Relaxed structures: Cu2FeGeS4

In Cu2FeGeS4, every Fe atom was replaced by Co or Hg. Each began in the structure of Cu2FeGeS4, and the atoms and the lattice relaxed within its symmetry.

Cu2FeGeS4 (I-42m), spin-polarized, relaxed in PBEsol (VASP):
{"group": "I-42m", "cell": {"a": 5.244, "c": 10.374}, "sites": [["Cu", "4d", 0, 0.5, 0.25], ["Fe", "2a", 0, 0, 0], ["Ge", "2b", 0, 0, 0.5], ["S", "8i", 0.2474, 0.2474, 0.1263]]}

Cu2CoGeS4 (I-42m), spin-polarized, not the ground state, relaxed in PBEsol (VASP):
{"group": "I-42m", "cell": {"a": 5.193, "c": 10.361}, "sites": [["Co", "2a", 0, 0, 0], ["Cu", "4d", 0, 0.5, 0.25], ["Ge", "2b", 0, 0, 0.5], ["S", "8i", 0.2436, 0.2436, 0.125]]}

Cu2HgGeS4 (I-42m), held on the lattice of Cu2FeGeS4, relaxed in PBEsol (VASP):
{"group": "I-42m", "cell": {"a": 5.245, "c": 10.37}, "sites": [["Cu", "4d", 0, 0.5, 0.25], ["Ge", "2b", 0, 0, 0.5], ["Hg", "2a", 0, 0, 0], ["S", "8i", 0.2278, 0.2278, 0.6369]]}
